Relaxed structures from a DFT study of Rh on Ga's site in Ga2O3 (C2/m)

They can include metastable forms and reference structures, such as a clean host or a free molecule. Learned potentials proposed many of the starting structures, and made any amorphous part.

A periodic cell (Ga31O48Rh, charge +2, atomic moments summing to 1.9 μB), relaxed in r2SCAN:
80
Lattice="7.5168 1.5199 -5.6385 -6.1282 7.5993 -0.0024 4.7396 7.5993 5.6432" pbc="T T T"
O 3.431 6.104 -5.291
Ga 5.296 3.025 -4.602
Ga 5.318 6.006 -4.628
O 7.208 3.038 -4.275
O 1.077 7.597 -4.255
Ga 8.209 4.553 -3.977
Ga 2.08 6.076 -3.989
Ga 2.033 9.118 -3.94
O 4.931 1.509 -3.437
O 4.94 4.55 -3.441
O 5.013 7.607 -3.446
O 2.589 3.052 -2.209
O 2.58 6.098 -2.218
O 8.69 7.6 -2.202
O 2.593 9.119 -2.203
O 2.581 12.145 -2.214
Ga 5.425 4.548 -1.67
Ga -0.678 6.071 -1.688
Ga -0.692 9.11 -1.688
Ga 5.443 7.596 -1.599
Ga 5.433 10.635 -1.598
O 0.301 4.554 -1.368
O 6.425 6.07 -1.401
O 6.439 9.118 -1.43
O 0.29 10.626 -1.378
O 6.417 12.162 -1.399
O 0.284 7.596 -1.321
Ga 2.174 1.558 -1.085
Ga 2.213 4.576 -1.062
Ga 8.335 6.071 -1.041
Ga 2.213 7.6 -1.046
Ga 8.34 9.114 -1.03
Ga 2.201 10.64 -1.04
O 4.092 4.571 -0.359
O -2.03 6.074 -0.334
O 4.093 7.604 -0.343
O -2.032 9.121 -0.327
O 10.213 9.116 -0.345
O 4.085 10.628 -0.343
O 4.084 13.675 -0.347
O 2.037 6.083 0.344
O 2.034 9.109 0.344
O 8.154 10.644 0.342
O 2.029 12.152 0.343
O 2.043 3.015 0.357
O -4.067 7.598 0.406
O 8.152 7.596 0.352
Rh -2.188 7.595 1
Ga -2.2 10.71 1.021
Ga 3.909 15.191 1.034
Ga 3.931 6.093 1.054
Ga 3.928 9.121 1.065
Ga 3.913 12.155 1.051
O -0.303 4.56 1.367
O 5.834 6.089 1.392
O -0.296 7.597 1.364
O 5.843 9.119 1.37
O -0.307 10.642 1.374
O 5.826 12.16 1.372
Ga 0.749 6.033 1.67
Ga 6.842 7.604 1.683
Ga 0.744 9.167 1.664
Ga 6.831 10.646 1.661
Ga 0.704 12.168 1.654
O 3.545 4.571 2.207
O 3.549 7.601 2.205
O -2.507 9.103 2.194
O 3.55 10.637 2.206
O 3.543 13.68 2.208
O 1.171 9.102 3.429
O 1.188 12.145 3.43
O 1.177 15.2 3.476
Ga 4.016 7.6 3.976
Ga 4.038 10.634 3.971
Ga -2.11 12.164 3.98
O 5.029 9.111 4.274
O -1.108 13.683 4.284
Ga 0.811 10.624 4.583
Ga 0.782 13.64 4.551
O 2.697 10.629 5.274

A periodic cell (Ga31O48Rh, charge +1, atomic moments summing to 1 μB), relaxed in r2SCAN:
80
Lattice="7.5168 1.5199 -5.6385 -6.1282 7.5993 -0.0024 4.7396 7.5993 5.6432" pbc="T T T"
O 3.421 6.086 -5.297
Ga 5.307 3.031 -4.596
Ga 5.313 6.04 -4.601
O 7.217 3.035 -4.266
O 1.085 7.597 -4.262
Ga 8.219 4.554 -3.976
Ga 2.089 6.079 -3.984
Ga 2.064 9.114 -3.953
O 4.941 1.512 -3.438
O 4.94 4.549 -3.435
O 4.963 7.582 -3.436
O 2.573 3.051 -2.209
O 2.565 6.088 -2.208
O 8.705 7.594 -2.193
O 2.579 9.117 -2.199
O 2.582 12.149 -2.209
Ga 5.43 4.554 -1.667
Ga -0.687 6.077 -1.682
Ga -0.691 9.117 -1.681
Ga 5.436 7.592 -1.645
Ga 5.434 10.63 -1.634
O 0.293 4.558 -1.373
O 6.428 6.071 -1.383
O 6.432 9.114 -1.392
O 0.297 10.633 -1.378
O 6.419 12.157 -1.396
O 0.288 7.599 -1.348
Ga 2.183 1.548 -1.075
Ga 2.205 4.572 -1.051
Ga 8.335 6.071 -1.039
Ga 2.208 7.598 -1.04
Ga 8.337 9.114 -1.035
Ga 2.206 10.638 -1.042
O 4.095 4.564 -0.356
O -2.037 9.146 -0.354
O -2.033 6.072 -0.342
O 4.098 7.598 -0.35
O 10.219 9.119 -0.345
O 4.095 10.632 -0.35
O 4.09 13.674 -0.348
O 2.038 9.115 0.349
O 8.159 10.641 0.349
O 2.035 12.152 0.347
O 2.036 3.032 0.351
O 2.036 6.082 0.351
O -4.078 7.601 0.373
O 8.159 7.596 0.356
Ga 3.931 6.093 1.047
Rh -2.197 7.605 0.987
Ga -2.202 10.686 1.024
Ga 3.921 12.156 1.047
Ga 3.918 15.192 1.039
Ga 3.93 9.121 1.051
O -0.296 4.554 1.373
O 5.836 6.083 1.387
O -0.287 7.591 1.395
O 5.838 9.118 1.384
O -0.299 10.638 1.374
O 5.829 12.161 1.372
Ga 0.726 6.048 1.676
Ga 6.839 7.601 1.676
Ga 0.724 9.14 1.664
Ga 6.828 10.645 1.66
Ga 0.704 12.161 1.656
O 3.552 4.569 2.202
O 3.553 7.603 2.203
O -2.538 9.113 2.192
O 3.556 10.638 2.203
O 3.547 13.677 2.204
O 1.18 9.111 3.436
O 1.186 12.148 3.432
O 1.174 15.196 3.461
Ga 4.022 7.6 3.975
Ga 4.033 10.639 3.975
Ga -2.106 12.157 3.974
O 5.027 9.116 4.27
O -1.106 13.679 4.269
Ga 0.81 10.628 4.593
Ga 0.788 13.649 4.567
O 2.702 10.642 5.289

A periodic cell (Ga63O96Rh), relaxed in r2SCAN:
160
Lattice="0 -12.1589 0 10.8679 0 5.6456 -2.7772 -6.0795 11.2817" pbc="T T T"
O -0.301 -10.635 1.379
O -0.3 -7.596 1.379
O -0.3 -4.558 1.379
O -0.301 -1.519 1.379
Ga 0.692 -12.156 1.675
Ga 0.701 -9.115 1.662
Ga 0.7 -6.076 1.663
Ga 0.701 -3.038 1.662
O 3.536 -10.598 2.208
O 3.559 -7.592 2.208
O 3.559 -4.57 2.209
O 3.536 -1.564 2.208
O 1.181 -12.16 3.44
O 1.175 -9.118 3.436
O 1.176 -6.081 3.437
O 1.175 -3.043 3.436
Ga 4.042 -10.646 3.973
Ga 4.039 -7.605 3.981
Ga 4.04 -4.565 3.982
Ga 4.043 -1.524 3.974
O 5.036 -12.163 4.268
O 5.037 -9.123 4.269
O 5.036 -6.084 4.272
O 5.038 -3.045 4.27
Ga 0.822 -13.682 4.595
Ga 6.946 -12.161 4.598
Ga 0.821 -10.639 4.595
Ga 6.944 -9.118 4.606
Ga 0.817 -7.6 4.594
Ga 6.944 -6.081 4.601
Ga 0.817 -4.561 4.594
Ga 6.946 -3.045 4.606
O 2.708 -13.68 5.288
O 8.83 -12.16 5.299
O 2.708 -10.64 5.288
O 8.83 -9.116 5.3
O 2.704 -7.6 5.29
O 8.829 -6.081 5.296
O 2.704 -4.561 5.29
O 8.831 -3.046 5.3
O 0.648 -12.16 5.995
O 6.772 -10.641 6.002
O 0.648 -9.12 5.993
O 6.772 -7.599 6.001
O 0.647 -6.08 5.994
O 6.773 -4.563 6.002
O 0.648 -3.04 5.993
O 6.772 -1.52 6.002
Ga 2.534 -12.16 6.686
Ga 8.658 -10.639 6.695
Ga 2.535 -9.121 6.686
Ga 8.66 -7.599 6.696
Ga 2.533 -6.08 6.686
Ga 8.66 -4.561 6.696
Ga 2.534 -3.039 6.687
Ga 8.658 -1.521 6.695
O -1.688 -13.674 7.013
O 4.441 -12.157 7.022
O -1.687 -10.638 7.013
O 4.442 -9.116 7.022
O -1.685 -7.596 7.017
O 4.439 -6.077 7.026
O -1.685 -4.557 7.017
O 4.441 -3.038 7.022
Ga -0.69 -15.192 7.296
Ga 5.439 -13.676 7.308
Ga -0.688 -12.156 7.302
Ga 5.438 -10.637 7.308
Ga -0.69 -9.119 7.297
Ga 5.439 -7.596 7.309
Ga -0.687 -6.076 7.301
Ga 5.439 -4.557 7.309
O 2.173 -13.68 7.847
O 2.173 -10.64 7.847
O 2.174 -7.6 7.847
O 2.174 -4.561 7.847
O 8.301 -12.16 7.855
O 8.298 -9.119 7.854
O 8.297 -6.08 7.854
O 8.298 -3.041 7.854
O -0.218 -15.191 9.07
O 5.917 -13.68 9.081
O -0.216 -12.158 9.076
O 5.917 -10.64 9.081
O -0.217 -9.126 9.07
O 5.909 -7.598 9.084
O -0.213 -6.078 9.076
O 5.909 -4.563 9.084
Ga 2.648 -13.681 9.62
Ga 8.779 -12.164 9.627
Ga 2.649 -10.646 9.62
Ga 8.78 -9.125 9.625
Ga 2.656 -7.607 9.617
Ga 8.777 -6.084 9.626
Ga 2.657 -4.561 9.616
Ga 8.78 -3.044 9.625
O 3.648 -15.199 9.908
O 9.779 -13.683 9.912
O 3.648 -12.163 9.908
O 9.779 -10.644 9.912
O 3.648 -9.126 9.909
O 9.775 -7.603 9.913
O 3.636 -6.083 9.932
O 9.775 -4.564 9.913
Ga -0.594 -16.706 10.221
Ga 5.558 -15.199 10.24
Ga -0.58 -13.675 10.235
Ga 5.557 -12.161 10.238
Ga -0.579 -10.641 10.235
Ga 5.559 -9.122 10.24
Ga -0.593 -7.611 10.221
Ga 5.554 -6.081 10.248
O 1.301 -16.672 10.912
O 7.445 -15.198 10.932
O 1.312 -13.675 10.928
O 7.443 -12.16 10.932
O 1.313 -10.645 10.928
O 7.446 -9.122 10.932
O 1.301 -7.648 10.913
O 7.443 -6.08 10.934
O -0.754 -15.189 11.626
O 5.386 -13.678 11.637
O -0.746 -12.159 11.634
O 5.387 -10.642 11.637
O -0.753 -9.128 11.627
O 5.39 -7.606 11.639
O -0.785 -6.08 11.608
O 5.39 -4.555 11.639
Rh 1.136 -6.079 12.245
Ga 1.143 -15.18 12.327
Ga 7.271 -13.677 12.331
Ga 1.143 -12.16 12.328
Ga 7.272 -10.641 12.331
Ga 1.145 -9.14 12.328
Ga 7.275 -7.601 12.331
Ga 7.274 -4.559 12.331
O 3.057 -15.195 12.66
O 3.054 -12.158 12.66
O 3.058 -9.122 12.662
O 3.101 -6.079 12.724
Ga 4.054 -13.675 12.949
Ga 4.055 -10.641 12.949
Ga 4.069 -16.705 12.963
Ga 4.07 -7.612 12.963
O 6.909 -15.197 13.488
O 6.909 -12.159 13.49
O 6.91 -9.121 13.488
O 6.909 -6.08 13.487
O 4.546 -16.71 14.737
O 4.529 -13.679 14.723
O 4.53 -10.643 14.724
O 4.547 -7.611 14.737
Ga 7.375 -15.198 15.263
Ga 7.38 -12.163 15.264
Ga 7.376 -9.127 15.263
Ga 7.374 -6.083 15.262
O 8.372 -16.72 15.543
O 8.379 -13.681 15.547
O 8.38 -10.644 15.548
O 8.372 -7.604 15.543

A periodic cell (Ga63O96Rh, charge +2, atomic moments summing to 1.9 μB), relaxed in r2SCAN:
160
Lattice="0 -12.1589 0 10.8679 0 5.6456 -2.7772 -6.0795 11.2817" pbc="T T T"
O -0.292 -10.637 1.368
O -0.292 -7.597 1.373
O -0.292 -4.557 1.373
O -0.293 -1.519 1.368
Ga 0.652 -12.158 1.714
Ga 0.695 -9.112 1.667
Ga 0.702 -6.077 1.667
Ga 0.694 -3.042 1.668
O 3.621 -10.652 2.199
O 3.557 -7.598 2.213
O 3.556 -4.558 2.212
O 3.622 -1.504 2.199
O 1.224 -12.16 3.444
O 1.209 -9.134 3.43
O 1.19 -6.08 3.437
O 1.208 -3.025 3.431
Ga 4.043 -10.64 4.044
Ga 4.036 -7.593 3.99
Ga 4.037 -4.566 3.988
Ga 4.043 -1.519 4.045
O 5.048 -12.159 4.212
O 5.031 -9.123 4.248
O 5.032 -3.036 4.247
O 5.038 -6.079 4.27
Ga 0.813 -13.681 4.607
Ga 6.953 -12.159 4.62
Ga 0.812 -10.639 4.606
Ga 6.946 -9.113 4.607
Ga 0.827 -7.602 4.593
Ga 6.95 -6.08 4.601
Ga 0.826 -4.559 4.594
Ga 6.946 -3.047 4.608
O 2.7 -13.674 5.301
O 8.827 -12.159 5.297
O 2.7 -10.642 5.301
O 8.826 -9.124 5.295
O 2.709 -7.601 5.298
O 8.832 -6.08 5.295
O 2.709 -4.556 5.297
O 8.826 -3.035 5.295
O 0.646 -12.159 5.995
O 6.764 -10.639 5.992
O 0.655 -9.121 5.992
O 6.773 -7.601 5.995
O 0.657 -6.08 6
O 6.773 -4.558 5.995
O 0.655 -3.038 5.992
O 6.764 -1.519 5.993
Ga 2.523 -12.159 6.707
Ga 8.654 -10.636 6.696
Ga 2.532 -9.114 6.697
Ga 8.662 -7.597 6.695
Ga 2.538 -6.078 6.681
Ga 8.662 -4.562 6.696
Ga 2.533 -3.043 6.697
Ga 8.652 -1.523 6.697
O -1.685 -13.68 7.018
O 4.442 -12.155 6.994
O -1.685 -10.632 7.019
O 4.44 -9.114 7.019
O -1.669 -7.59 7.043
O 4.437 -6.076 7.04
O -1.669 -4.563 7.043
O 4.44 -3.037 7.019
Ga -0.682 -15.192 7.296
Ga 5.436 -13.674 7.313
Ga -0.695 -12.155 7.299
Ga 5.437 -10.634 7.313
Ga -0.681 -9.119 7.295
Ga 5.444 -7.595 7.305
Ga -0.662 -6.076 7.316
Ga 5.444 -4.555 7.305
O 8.306 -12.159 7.849
O 2.17 -13.682 7.853
O 2.17 -10.635 7.852
O 8.301 -9.12 7.851
O 2.163 -7.591 7.857
O 8.305 -6.08 7.855
O 2.162 -4.566 7.857
O 8.3 -3.04 7.852
O -0.19 -15.191 9.076
O 5.916 -13.677 9.083
O -0.207 -12.159 9.072
O 5.915 -10.64 9.083
O -0.191 -9.126 9.075
O 5.903 -7.6 9.085
O -0.212 -6.079 9.123
O 5.905 -4.559 9.084
Ga 2.66 -13.678 9.618
Ga 8.768 -12.163 9.628
Ga 2.659 -10.645 9.618
Ga 8.784 -9.125 9.624
Ga 2.682 -7.6 9.603
Ga 8.798 -6.084 9.624
Ga 2.681 -4.56 9.602
Ga 8.784 -3.043 9.624
O 3.644 -15.2 9.93
O 9.784 -13.677 9.902
O 3.651 -12.16 9.912
O 9.784 -10.648 9.902
O 3.642 -9.119 9.93
O 9.79 -7.609 9.914
O 9.79 -4.557 9.914
O 3.64 -6.079 9.979
Ga -0.607 -16.679 10.198
Ga 5.569 -15.193 10.239
Ga -0.576 -13.668 10.227
Ga 5.562 -12.16 10.243
Ga -0.576 -10.65 10.226
Ga 5.567 -9.125 10.239
Ga -0.608 -7.639 10.198
Ga 5.582 -6.079 10.235
O 7.45 -15.205 10.936
O 1.316 -13.677 10.927
O 7.442 -12.16 10.94
O 1.316 -10.639 10.926
O 7.449 -9.115 10.936
O 7.459 -6.08 10.934
O 1.327 -16.718 10.957
O 1.326 -7.598 10.958
O -0.726 -15.229 11.644
O 5.386 -13.683 11.641
O -0.737 -12.158 11.633
O 5.385 -10.635 11.641
O -0.727 -9.088 11.644
O 5.392 -7.591 11.639
O 5.393 -4.568 11.638
O -0.707 -6.079 11.696
Ga 1.159 -15.131 12.307
Ga 7.273 -13.68 12.337
Ga 1.141 -12.157 12.333
Ga 7.273 -10.639 12.337
Ga 1.159 -9.184 12.305
Ga 7.295 -7.599 12.332
Rh 1.161 -6.078 12.289
Ga 7.295 -4.562 12.332
O 3.051 -15.202 12.668
O 3.047 -12.158 12.66
O 3.051 -9.113 12.665
O 3.053 -6.078 12.656
Ga 4.107 -16.674 12.957
Ga 4.06 -13.667 12.951
Ga 4.06 -10.647 12.951
Ga 4.106 -7.641 12.959
O 6.909 -15.207 13.492
O 6.913 -12.16 13.497
O 6.908 -9.112 13.492
O 6.908 -6.081 13.487
O 4.522 -16.728 14.725
O 4.525 -13.683 14.723
O 4.526 -10.635 14.722
O 4.522 -7.59 14.726
Ga 7.376 -15.198 15.265
Ga 7.39 -12.163 15.27
Ga 7.376 -9.126 15.265
Ga 7.367 -6.083 15.259
O 8.377 -16.727 15.565
O 8.391 -13.687 15.556
O 8.391 -10.636 15.555
O 8.376 -7.597 15.565

A periodic cell (Ga63O96Rh, charge +1, atomic moments summing to 1 μB), relaxed in r2SCAN:
160
Lattice="0 -12.1589 0 10.8679 0 5.6456 -2.7772 -6.0795 11.2817" pbc="T T T"
O -0.294 -10.64 1.368
O -0.297 -7.598 1.374
O -0.296 -4.558 1.374
O -0.294 -1.518 1.369
Ga 0.678 -12.159 1.691
Ga 0.697 -9.116 1.662
Ga 0.699 -6.078 1.664
Ga 0.699 -3.04 1.663
O 3.578 -10.639 2.205
O 3.557 -7.599 2.21
O 3.554 -4.564 2.212
O 3.565 -1.535 2.209
O 1.2 -12.159 3.441
O 1.192 -9.127 3.431
O 1.181 -6.081 3.436
O 1.189 -3.036 3.433
Ga 4.044 -10.647 4.011
Ga 4.036 -7.602 3.984
Ga 4.039 -4.568 3.986
Ga 4.044 -1.525 4.002
O 5.045 -12.164 4.238
O 5.033 -9.126 4.255
O 5.037 -6.085 4.27
O 5.035 -3.044 4.26
Ga 0.818 -13.681 4.599
Ga 6.948 -12.163 4.612
Ga 0.815 -10.639 4.599
Ga 6.943 -9.119 4.604
Ga 0.822 -7.602 4.592
Ga 6.947 -6.083 4.6
Ga 0.821 -4.56 4.593
Ga 6.944 -3.049 4.607
O 2.706 -13.677 5.292
O 8.827 -12.161 5.295
O 2.704 -10.641 5.293
O 8.826 -9.123 5.294
O 2.706 -7.601 5.293
O 8.83 -6.082 5.294
O 2.706 -4.559 5.292
O 8.827 -3.041 5.296
O 0.645 -12.159 5.994
O 6.768 -10.642 5.995
O 0.65 -9.121 5.991
O 6.772 -7.603 5.997
O 0.651 -6.08 5.996
O 6.773 -4.563 5.998
O 0.65 -3.038 5.992
O 6.769 -1.522 5.997
Ga 2.528 -12.159 6.695
Ga 8.657 -10.639 6.694
Ga 2.532 -9.118 6.69
Ga 8.66 -7.599 6.694
Ga 2.534 -6.078 6.682
Ga 8.661 -4.562 6.695
Ga 2.533 -3.04 6.689
Ga 8.656 -1.523 6.695
O -1.687 -13.677 7.017
O 4.441 -12.156 7.007
O -1.687 -10.635 7.016
O 4.44 -9.116 7.019
O -1.679 -7.594 7.03
O 4.438 -6.077 7.031
O -1.678 -4.56 7.031
O 4.44 -3.038 7.02
Ga -0.686 -15.192 7.296
Ga 5.436 -13.675 7.309
Ga -0.691 -12.155 7.301
Ga 5.437 -10.636 7.31
Ga -0.686 -9.119 7.296
Ga 5.441 -7.596 7.305
Ga -0.675 -6.077 7.309
Ga 5.441 -4.556 7.306
O 2.172 -13.68 7.849
O 2.171 -10.637 7.849
O 2.167 -4.562 7.849
O 8.304 -12.16 7.85
O 8.3 -9.121 7.851
O 2.167 -7.595 7.85
O 8.301 -6.081 7.854
O 8.301 -3.041 7.852
O -0.204 -15.193 9.074
O 5.916 -13.678 9.08
O -0.212 -12.159 9.075
O 5.915 -10.639 9.081
O -0.201 -9.123 9.073
O 5.905 -7.599 9.083
O -0.216 -6.081 9.098
O 5.907 -4.56 9.082
Ga 2.653 -13.677 9.619
Ga 8.774 -12.164 9.626
Ga 2.651 -10.643 9.62
Ga 8.78 -9.125 9.623
Ga 2.671 -7.601 9.605
Ga 8.787 -6.085 9.624
Ga 2.672 -4.556 9.604
Ga 8.782 -3.043 9.624
O 3.647 -15.197 9.919
O 9.781 -13.68 9.906
O 3.648 -12.159 9.91
O 9.779 -10.645 9.906
O 3.643 -9.121 9.918
O 9.782 -7.607 9.913
O 9.781 -4.562 9.913
O 3.639 -6.079 9.954
Ga -0.6 -16.694 10.21
Ga 5.564 -15.195 10.238
Ga -0.579 -13.672 10.232
Ga 5.558 -12.16 10.24
Ga -0.577 -10.645 10.232
Ga 5.561 -9.124 10.239
Ga -0.603 -7.626 10.209
Ga 5.568 -6.08 10.238
O 1.318 -16.694 10.931
O 7.447 -15.202 10.934
O 1.314 -13.678 10.928
O 7.441 -12.16 10.936
O 1.313 -10.639 10.931
O 7.445 -9.118 10.934
O 1.318 -7.612 10.938
O 7.45 -6.082 10.933
O -0.74 -15.208 11.635
O 5.384 -13.682 11.639
O -0.743 -12.159 11.634
O 5.384 -10.639 11.639
O -0.742 -9.109 11.63
O 5.386 -7.597 11.639
O -0.733 -6.076 11.648
O 5.389 -4.564 11.637
Ga 1.147 -15.158 12.315
Ga 7.271 -13.679 12.334
Ga 1.14 -12.159 12.331
Ga 7.271 -10.64 12.334
Ga 1.144 -9.157 12.326
Ga 7.283 -7.6 12.331
Rh 1.161 -6.075 12.273
Ga 7.284 -4.562 12.331
O 3.05 -15.202 12.663
O 3.047 -12.162 12.66
O 3.051 -9.125 12.662
O 3.066 -6.086 12.673
Ga 4.054 -13.675 12.948
Ga 4.054 -10.649 12.949
Ga 4.085 -16.691 12.955
Ga 4.085 -7.638 12.961
O 6.907 -15.204 13.489
O 6.909 -12.16 13.493
O 6.906 -9.116 13.49
O 6.906 -6.081 13.486
O 4.525 -16.727 14.725
O 4.525 -13.685 14.721
O 4.527 -10.641 14.722
O 4.529 -7.601 14.729
Ga 7.376 -15.2 15.263
Ga 7.386 -12.162 15.266
Ga 7.375 -9.127 15.263
Ga 7.369 -6.083 15.258
O 8.386 -10.64 15.55
O 8.375 -16.725 15.554
O 8.384 -13.685 15.55
O 8.373 -7.6 15.554

A periodic cell (Ga31O48Rh, charge +1, net moment 1 μB), relaxed in HSE06:
80
Lattice="7.5168 1.5199 -5.6385 -6.1282 7.5993 -0.0024 4.7396 7.5993 5.6432" pbc="T T T"
O 3.425 6.088 -5.29
Ga 5.312 3.029 -4.599
Ga 5.317 6.042 -4.599
O 7.226 3.031 -4.269
O 1.097 7.598 -4.264
Ga 8.216 4.549 -3.976
Ga 2.089 6.077 -3.983
Ga 2.067 9.113 -3.953
O 4.962 1.512 -3.438
O 4.961 4.549 -3.437
O 4.98 7.596 -3.442
O 2.555 3.049 -2.206
O 2.547 6.087 -2.206
O 8.679 7.596 -2.197
O 2.559 9.118 -2.197
O 2.561 12.15 -2.208
Ga 5.429 4.556 -1.665
Ga -0.682 6.08 -1.681
Ga -0.686 9.12 -1.68
Ga 5.438 7.597 -1.645
Ga 5.435 10.628 -1.637
O 0.285 4.559 -1.371
O 6.419 6.075 -1.382
O 6.427 9.115 -1.393
O 0.289 10.637 -1.376
O 6.412 12.155 -1.395
O 0.283 7.601 -1.346
Ga 2.176 1.548 -1.073
Ga 2.198 4.571 -1.05
Ga 8.329 6.071 -1.04
Ga 2.207 7.599 -1.04
Ga 8.332 9.113 -1.035
Ga 2.202 10.64 -1.041
O 4.091 4.562 -0.36
O 4.097 7.598 -0.357
O -2.036 9.13 -0.351
O 10.217 9.118 -0.354
O 4.094 10.631 -0.357
O 4.089 13.674 -0.356
O -2.032 6.083 -0.343
O 2.039 3.031 0.359
O 2.032 6.083 0.361
O -4.063 7.602 0.382
O 8.161 7.597 0.364
O 2.035 9.114 0.358
O 8.161 10.641 0.355
O 2.036 12.153 0.355
Ga 3.934 6.092 1.049
Rh -2.182 7.603 0.979
Ga -2.198 10.682 1.028
Ga 3.927 12.158 1.047
Ga 3.924 15.193 1.037
Ga 3.934 9.12 1.052
O -0.291 4.55 1.374
O 5.842 6.082 1.387
O -0.299 7.592 1.381
O 5.845 9.118 1.382
O -0.295 10.639 1.373
O 5.838 12.16 1.372
Ga 0.719 6.045 1.674
Ga 6.835 7.6 1.676
Ga 0.719 9.142 1.664
Ga 6.828 10.642 1.661
Ga 0.702 12.161 1.657
O 3.571 4.566 2.202
O 3.571 7.603 2.203
O -2.523 9.095 2.185
O 3.575 10.639 2.202
O 3.571 13.679 2.205
O 1.156 9.11 3.434
O 1.169 12.15 3.433
O 1.155 15.197 3.462
Ga 4.027 7.6 3.975
Ga 4.034 10.64 3.975
Ga -2.1 12.158 3.976
O 5.021 9.118 4.272
O -1.111 13.68 4.272
Ga 0.806 10.629 4.592
Ga 0.784 13.65 4.566
O 2.699 10.643 5.282

A periodic cell (Ga31O48Rh), relaxed in HSE06:
80
Lattice="7.5168 1.5199 -5.6385 -6.1282 7.5993 -0.0024 4.7396 7.5993 5.6432" pbc="T T T"
O 3.418 6.069 -5.286
Ga 5.318 3.033 -4.594
Ga 5.32 6.06 -4.593
O 7.229 3.037 -4.261
O 1.099 7.597 -4.261
Ga 8.221 4.555 -3.974
Ga 2.091 6.079 -3.976
Ga 2.085 9.116 -3.965
O 4.974 1.515 -3.435
O 4.968 4.548 -3.433
O 4.954 7.567 -3.442
O 2.543 3.044 -2.208
O 2.537 6.079 -2.199
O 8.692 7.591 -2.19
O 2.545 9.114 -2.196
O 2.549 12.156 -2.201
Ga 5.434 4.559 -1.661
Ga -0.693 6.079 -1.668
Ga 5.433 7.601 -1.674
Ga -0.691 9.119 -1.666
Ga 5.433 10.632 -1.675
O 0.285 4.557 -1.375
O 6.42 6.08 -1.372
O 0.282 7.598 -1.352
O 6.42 9.116 -1.374
O 0.294 10.638 -1.374
O 6.417 12.154 -1.377
Ga 2.183 1.53 -1.06
Ga 2.198 4.56 -1.042
Ga 8.33 6.076 -1.039
Ga 2.202 7.597 -1.035
Ga 8.331 9.117 -1.046
Ga 2.206 10.638 -1.042
O 4.094 4.561 -0.361
O -2.048 6.044 -0.371
O 4.097 7.598 -0.363
O 10.222 9.116 -0.354
O -2.048 9.152 -0.374
O 4.099 10.636 -0.364
O 4.094 13.674 -0.356
O -4.121 7.596 0.339
O 2.03 3.045 0.353
O 2.041 6.078 0.362
O 8.168 7.597 0.365
O 2.042 9.122 0.363
O 8.166 10.634 0.364
O 2.041 12.158 0.36
Rh -2.207 7.599 0.95
Ga 3.933 6.085 1.042
Ga 3.933 9.12 1.041
Ga -2.199 10.654 1.042
Ga 3.932 12.157 1.044
Ga 3.929 15.195 1.044
O -0.284 4.555 1.378
O 5.842 6.08 1.377
O -0.254 7.598 1.43
O 5.841 9.118 1.378
O -0.285 10.64 1.371
O 5.84 12.159 1.376
Ga 0.71 6.069 1.674
Ga 6.831 7.599 1.664
Ga 0.709 9.126 1.673
Ga 6.827 10.64 1.66
Ga 0.701 12.158 1.659
O 3.581 4.567 2.202
O 3.582 7.601 2.2
O -2.564 9.147 2.196
O 3.583 10.639 2.201
O 3.583 13.677 2.205
O 1.174 9.125 3.448
O 1.157 12.153 3.434
O 1.159 15.198 3.439
Ga 4.033 7.597 3.975
Ga 4.033 10.639 3.977
Ga -2.092 12.152 3.974
O 5.019 9.118 4.264
O -1.108 13.675 4.262
Ga 0.808 10.637 4.602
Ga 0.796 13.666 4.581
O 2.704 10.637 5.287

A periodic cell (Ga31O48Rh, charge +1, net moment 1 μB), relaxed in DD-RSH-CAM:
80
Lattice="7.5168 1.5199 -5.6385 -6.1282 7.5993 -0.0024 4.7396 7.5993 5.6432" pbc="T T T"
O 3.434 6.088 -5.278
Ga 5.319 3.029 -4.605
Ga 5.324 6.039 -4.607
O 7.234 3.031 -4.28
O 1.106 7.6 -4.278
Ga 8.211 4.549 -3.978
Ga 2.083 6.079 -3.984
Ga 2.063 9.114 -3.951
O 5.028 7.601 -3.451
O 5.005 1.514 -3.442
O 5.003 4.549 -3.442
O 2.516 3.046 -2.202
O 2.506 6.086 -2.201
O 8.634 7.598 -2.197
O 2.514 9.118 -2.188
O 2.516 12.152 -2.203
Ga 5.434 4.557 -1.663
Ga -0.671 6.08 -1.68
Ga -0.675 9.118 -1.678
Ga 5.443 7.601 -1.643
Ga 5.441 10.628 -1.638
O 0.28 4.558 -1.362
O 6.409 6.077 -1.373
O 6.42 9.115 -1.375
O 0.281 10.637 -1.364
O 6.406 12.155 -1.382
O 0.279 7.6 -1.34
Ga 2.169 1.546 -1.065
Ga 2.193 4.569 -1.044
Ga 8.321 6.073 -1.036
Ga 2.201 7.599 -1.033
Ga 8.326 9.113 -1.03
Ga 2.195 10.642 -1.034
O 4.084 4.559 -0.371
O -2.035 6.088 -0.354
O 4.089 7.596 -0.367
O -2.037 9.118 -0.357
O 10.21 9.118 -0.367
O 4.086 10.631 -0.369
O 4.081 13.677 -0.368
O 2.047 3.03 0.369
O 2.038 6.083 0.373
O -4.058 7.601 0.395
O 8.17 7.597 0.374
O 2.039 9.113 0.374
O 8.17 10.641 0.367
O 2.043 12.155 0.366
Ga 3.939 6.09 1.044
Rh -2.184 7.602 0.976
Ga 3.939 9.12 1.046
Ga -2.194 10.681 1.024
Ga 3.935 12.158 1.04
Ga 3.931 15.194 1.032
O -0.287 4.548 1.361
O 5.848 6.083 1.375
O -0.299 7.593 1.367
O 5.851 9.118 1.372
O -0.29 10.643 1.362
O 5.847 12.161 1.362
Ga 0.707 6.046 1.669
Ga 6.829 7.6 1.672
Ga 0.707 9.143 1.663
Ga 6.823 10.642 1.658
Ga 0.696 12.162 1.654
O 3.611 4.565 2.201
O 3.615 7.602 2.2
O -2.488 9.099 2.184
O 3.617 10.639 2.198
O 3.615 13.679 2.2
O 1.115 9.109 3.436
O 1.128 12.151 3.437
O 1.112 15.197 3.464
Ga 4.035 7.599 3.977
Ga 4.041 10.639 3.975
Ga -2.094 12.156 3.979
O 5.015 9.117 4.282
O -1.115 13.678 4.28
Ga 0.801 10.628 4.598
Ga 0.778 13.649 4.573
O 2.693 10.642 5.268
